Relaxed structures: Bi3SbO2Se4

In Bi3SbO2Se4, every Se atom was replaced by S or Te. Each began in the structure of Bi3SbO2Se4, and the atoms and the lattice relaxed within its symmetry.

Bi3SbO2Se4 (Cm), relaxed in PBEsol (our DFT code):
{"group": "Cm", "cell": {"a": 15.671, "b": 3.976, "c": 7.681, "beta": 90.68}, "sites": [["Bi", "2a", 0.053, 0, 0.9902], ["Bi", "2a", 0.1678, 0.5, 0.3425], ["Bi", "2a", 0.3294, 0, 0.8509], ["O", "2a", 0.1051, 0, 0.2591], ["O", "2a", 0.4022, 0.5, 0.7671], ["Sb", "2a", 0.439, 0.5, 0.5123], ["Se", "2a", 0.0473, 0.5, 0.631], ["Se", "2a", 0.2054, 0.5, 0.9767], ["Se", "2a", 0.2993, 0, 0.4815], ["Se", "2a", 0.4515, 0, 0.1377]]}

Bi3SbO2Se4 (Cm), relaxed in BEEF-vdW (VASP):
{"group": "Cm", "cell": {"a": 15.866, "b": 4.067, "c": 8.111, "beta": 90.65}, "sites": [["Bi", "2a", 0.051, 0, 0.0037], ["Bi", "2a", 0.1706, 0.5, 0.3397], ["Bi", "2a", 0.326, 0, 0.8451], ["O", "2a", 0.1059, 0, 0.253], ["O", "2a", 0.4029, 0.5, 0.7614], ["Sb", "2a", 0.4419, 0.5, 0.5244], ["Se", "2a", 0.0515, 0.5, 0.6224], ["Se", "2a", 0.211, 0.5, 0.9828], ["Se", "2a", 0.2929, 0, 0.4885], ["Se", "2a", 0.4464, 0, 0.1281]]}

Bi3SbO2S4 (Cm), relaxed in BEEF-vdW (VASP):
{"group": "Cm", "cell": {"a": 15.327, "b": 3.96, "c": 7.765, "beta": 90.29}, "sites": [["Bi", "2a", 0.0514, 0, 0.9935], ["Bi", "2a", 0.1725, 0.5, 0.3468], ["Bi", "2a", 0.3237, 0, 0.852], ["O", "2a", 0.1036, 0, 0.2607], ["O", "2a", 0.4044, 0.5, 0.7655], ["S", "2a", 0.047, 0.5, 0.6145], ["S", "2a", 0.207, 0.5, 0.9878], ["S", "2a", 0.2979, 0, 0.4961], ["S", "2a", 0.4505, 0, 0.1188], ["Sb", "2a", 0.4419, 0.5, 0.5134]]}

Bi3SbO2Te4 (Cm), relaxed in PBEsol (our DFT code):
{"group": "Cm", "cell": {"a": 16.34, "b": 4.159, "c": 8.235, "beta": 91.0}, "sites": [["Bi", "2a", 0.0556, 0, 0.0049], ["Bi", "2a", 0.1622, 0.5, 0.3308], ["Bi", "2a", 0.3353, 0, 0.8394], ["O", "2a", 0.1091, 0, 0.2483], ["O", "2a", 0.3985, 0.5, 0.7601], ["Sb", "2a", 0.4365, 0.5, 0.5277], ["Te", "2a", 0.0514, 0.5, 0.6397], ["Te", "2a", 0.2132, 0.5, 0.9738], ["Te", "2a", 0.2902, 0, 0.4762], ["Te", "2a", 0.4478, 0, 0.1483]]}

Bi3SbO2Te4 (Cm), relaxed in BEEF-vdW (VASP):
{"group": "Cm", "cell": {"a": 16.838, "b": 4.254, "c": 8.634, "beta": 90.72}, "sites": [["Bi", "2a", 0.0535, 0, 0.0187], ["Bi", "2a", 0.1665, 0.5, 0.3312], ["Bi", "2a", 0.3314, 0, 0.8366], ["O", "2a", 0.1095, 0, 0.2443], ["O", "2a", 0.3987, 0.5, 0.7534], ["Sb", "2a", 0.4405, 0.5, 0.5371], ["Te", "2a", 0.0545, 0.5, 0.6298], ["Te", "2a", 0.2187, 0.5, 0.9787], ["Te", "2a", 0.2835, 0, 0.4819], ["Te", "2a", 0.4432, 0, 0.1374]]}

Bi3SbO2Te4 (Cm), held on the lattice of Bi3SbO2Se4, relaxed in r2SCAN (our DFT code):
{"group": "Cm", "cell": {"a": 15.697, "b": 4.015, "c": 7.97, "beta": 90.62}, "sites": [["Bi", "2a", 0.0497, 0, 0.9962], ["Bi", "2a", 0.162, 0.5, 0.3298], ["Bi", "2a", 0.3367, 0, 0.841], ["O", "2a", 0.1023, 0, 0.2514], ["O", "2a", 0.4054, 0.5, 0.7609], ["Sb", "2a", 0.4419, 0.5, 0.5179], ["Te", "2a", 0.0582, 0.5, 0.6451], ["Te", "2a", 0.212, 0.5, 0.9704], ["Te", "2a", 0.2904, 0, 0.4777], ["Te", "2a", 0.4414, 0, 0.1585]]}

Bi3SbO2Te4 (Cm), held on the lattice of Bi3SbO2Se4, relaxed in PBEsol (our DFT code):
{"group": "Cm", "cell": {"a": 15.671, "b": 3.976, "c": 7.681, "beta": 90.69}, "sites": [["Bi", "2a", 0.0488, 0, 0.9856], ["Bi", "2a", 0.1619, 0.5, 0.3299], ["Bi", "2a", 0.3387, 0, 0.8478], ["O", "2a", 0.0993, 0, 0.2594], ["O", "2a", 0.4083, 0.5, 0.7696], ["Sb", "2a", 0.4411, 0.5, 0.5081], ["Te", "2a", 0.0563, 0.5, 0.6484], ["Te", "2a", 0.2084, 0.5, 0.9583], ["Te", "2a", 0.2925, 0, 0.473], ["Te", "2a", 0.4446, 0, 0.1688]]}

Bi3SbO2Te4 (Cm), held on the lattice of Bi3SbO2Se4, relaxed in BEEF-vdW (VASP):
{"group": "Cm", "cell": {"a": 15.869, "b": 4.067, "c": 8.111, "beta": 90.64}, "sites": [["Bi", "2a", 0.0461, 0, 0.9975], ["Bi", "2a", 0.1628, 0.5, 0.3282], ["Bi", "2a", 0.3355, 0, 0.8383], ["O", "2a", 0.0999, 0, 0.2525], ["O", "2a", 0.4078, 0.5, 0.7613], ["Sb", "2a", 0.4458, 0.5, 0.5193], ["Te", "2a", 0.0618, 0.5, 0.6463], ["Te", "2a", 0.2117, 0.5, 0.9703], ["Te", "2a", 0.291, 0, 0.4765], ["Te", "2a", 0.4377, 0, 0.1587]]}
